Relaxed structures: Pt7Cu2

In Pt7Cu2, a fraction x of the Cu atoms was replaced by Zn. Every composition used one cell of 9 atoms with 2 of these sites, and the atoms and the lattice relaxed.

Pt7Cu2 (P-31m), relaxed in r2SCAN (our DFT code):
{"group": "P-31m", "cell": {"a": 4.74, "c": 6.741}, "sites": [["Cu", "2c", "1/3", "2/3", 0], ["Pt", "1a", 0, 0, 0], ["Pt", "6k", 0, 0.3351, 0.3236]]}

Pt7Cu2 (P-31m), relaxed in PBEsol (our DFT code):
{"group": "P-31m", "cell": {"a": 4.717, "c": 6.692}, "sites": [["Cu", "2c", "1/3", "2/3", 0], ["Pt", "1a", 0, 0, 0], ["Pt", "6k", 0, 0.335, 0.3245]]}

Pt7Cu2 (P-31m), relaxed in SOGGA11 (VASP):
{"group": "P-31m", "cell": {"a": 4.746, "c": 6.75}, "sites": [["Cu", "2c", "1/3", "2/3", 0], ["Pt", "1a", 0, 0, 0], ["Pt", "6k", 0, 0.334, 0.326]]}

Pt7Cu2 (P-31m), relaxed in HSEsol (our DFT code):
{"group": "P-31m", "cell": {"a": 4.68, "c": 6.716}, "sites": [["Cu", "2c", "1/3", "2/3", 0], ["Pt", "1a", 0, 0, 0], ["Pt", "6k", 0, 0.3345, 0.3241]]}

Pt7Cu2 (P-31m), relaxed in HSE06 (our DFT code):
{"group": "P-31m", "cell": {"a": 4.717, "c": 6.781}, "sites": [["Cu", "2c", "1/3", "2/3", 0], ["Pt", "1a", 0, 0, 0], ["Pt", "6k", 0, 0.3343, 0.3241]]}

Pt7ZnCu (P312), relaxed in PBEsol (our DFT code):
{"group": "P312", "cell": {"a": 4.735, "c": 6.708}, "sites": [["Cu", "1e", "2/3", "1/3", 0], ["Pt", "1a", 0, 0, 0], ["Pt", "6l", 0.3353, 0.0006, 0.3248], ["Zn", "1c", "1/3", "2/3", 0]]}

Pt7ZnCu (P312), relaxed in SOGGA11 (VASP):
{"group": "P312", "cell": {"a": 4.764, "c": 6.766}, "sites": [["Cu", "1e", "2/3", "1/3", 0], ["Pt", "1a", 0, 0, 0], ["Pt", "6l", 0.3345, 0.0006, 0.3263], ["Zn", "1c", "1/3", "2/3", 0]]}

Pt7ZnCu (P312), relaxed in HSEsol (our DFT code):
{"group": "P312", "cell": {"a": 4.709, "c": 6.695}, "sites": [["Cu", "1e", "2/3", "1/3", 0], ["Pt", "1a", 0, 0, 0], ["Pt", "6l", 0.3356, 0.0004, 0.3244], ["Zn", "1c", "1/3", "2/3", 0]]}

Pt7ZnCu (P312), relaxed in HSE06 (our DFT code):
{"group": "P312", "cell": {"a": 4.747, "c": 6.755}, "sites": [["Cu", "1e", "2/3", "1/3", 0], ["Pt", "1a", 0, 0, 0], ["Pt", "6l", 0.3355, 0.0003, 0.3244], ["Zn", "1c", "1/3", "2/3", 0]]}

Pt7Zn2 (P-31m), relaxed in PBEsol (our DFT code):
{"group": "P-31m", "cell": {"a": 4.764, "c": 6.699}, "sites": [["Pt", "1a", 0, 0, 0], ["Pt", "6k", 0, 0.3357, 0.3248], ["Zn", "2c", "1/3", "2/3", 0]]}

Pt7Zn2 (P-31m), relaxed in SOGGA11 (VASP):
{"group": "P-31m", "cell": {"a": 4.795, "c": 6.753}, "sites": [["Pt", "1a", 0, 0, 0], ["Pt", "6k", 0, 0.3348, 0.3263], ["Zn", "2c", "1/3", "2/3", 0]]}

Pt7Zn2 (P-31m), relaxed in HSEsol (our DFT code):
{"group": "P-31m", "cell": {"a": 4.741, "c": 6.674}, "sites": [["Pt", "1a", 0, 0, 0], ["Pt", "6k", 0, 0.3362, 0.3242], ["Zn", "2c", "1/3", "2/3", 0]]}

Pt7Zn2 (P-31m), relaxed in HSE06 (our DFT code):
{"group": "P-31m", "cell": {"a": 4.782, "c": 6.726}, "sites": [["Pt", "1a", 0, 0, 0], ["Pt", "6k", 0, 0.3364, 0.324], ["Zn", "2c", "1/3", "2/3", 0]]}
